Relaxed structures: Ga5P2As3

In Ga5P2As3, every P atom was replaced by N or Sb. Each began in the structure of Ga5P2As3, and the atoms and the lattice relaxed within its symmetry.

Ga5P2As3 (I-4m2), relaxed in TM (VASP):
{"group": "I-4m2", "cell": {"a": 3.929, "c": 27.801}, "sites": [["As", "2c", 0, 0.5, 0.25], ["As", "4f", 0, 0.5, 0.6471], ["Ga", "2b", 0, 0, 0.5], ["Ga", "4e", 0, 0, 0.0956], ["Ga", "4e", 0, 0, 0.3014], ["P", "4f", 0, 0.5, 0.0478]]}

Ga5P2As3 (I-4m2), relaxed in LDA (CP2K):
{"group": "I-4m2", "cell": {"a": 3.914, "c": 27.648}, "sites": [["As", "2d", 0, 0.5, 0.75], ["As", "4f", 0, 0.5, 0.1471], ["Ga", "2a", 0, 0, 0], ["Ga", "4e", 0, 0, 0.1985], ["Ga", "4e", 0, 0, 0.4044], ["P", "4f", 0, 0.5, 0.5478]]}

Ga5N2As3 (I-4m2), relaxed in r2SCAN (our DFT code):
{"group": "I-4m2", "cell": {"a": 3.713, "c": 25.296}, "sites": [["As", "2d", 0, 0.5, 0.75], ["As", "4f", 0, 0.5, 0.1318], ["Ga", "2a", 0, 0, 0], ["Ga", "4e", 0, 0, 0.1907], ["Ga", "4e", 0, 0, 0.4276], ["N", "4f", 0, 0.5, 0.534]]}

Ga5N2As3 (I-4m2), relaxed in PBEsol (our DFT code):
{"group": "I-4m2", "cell": {"a": 3.711, "c": 25.253}, "sites": [["As", "2d", 0, 0.5, 0.75], ["As", "4f", 0, 0.5, 0.1315], ["Ga", "2a", 0, 0, 0], ["Ga", "4e", 0, 0, 0.1905], ["Ga", "4e", 0, 0, 0.4281], ["N", "4f", 0, 0.5, 0.5338]]}

Ga5N2As3 (I-4m2), relaxed in LDA (CP2K):
{"group": "I-4m2", "cell": {"a": 3.687, "c": 25.148}, "sites": [["As", "2d", 0, 0.5, 0.75], ["As", "4f", 0, 0.5, 0.1318], ["Ga", "2a", 0, 0, 0], ["Ga", "4e", 0, 0, 0.1907], ["Ga", "4e", 0, 0, 0.4276], ["N", "4f", 0, 0.5, 0.5342]]}
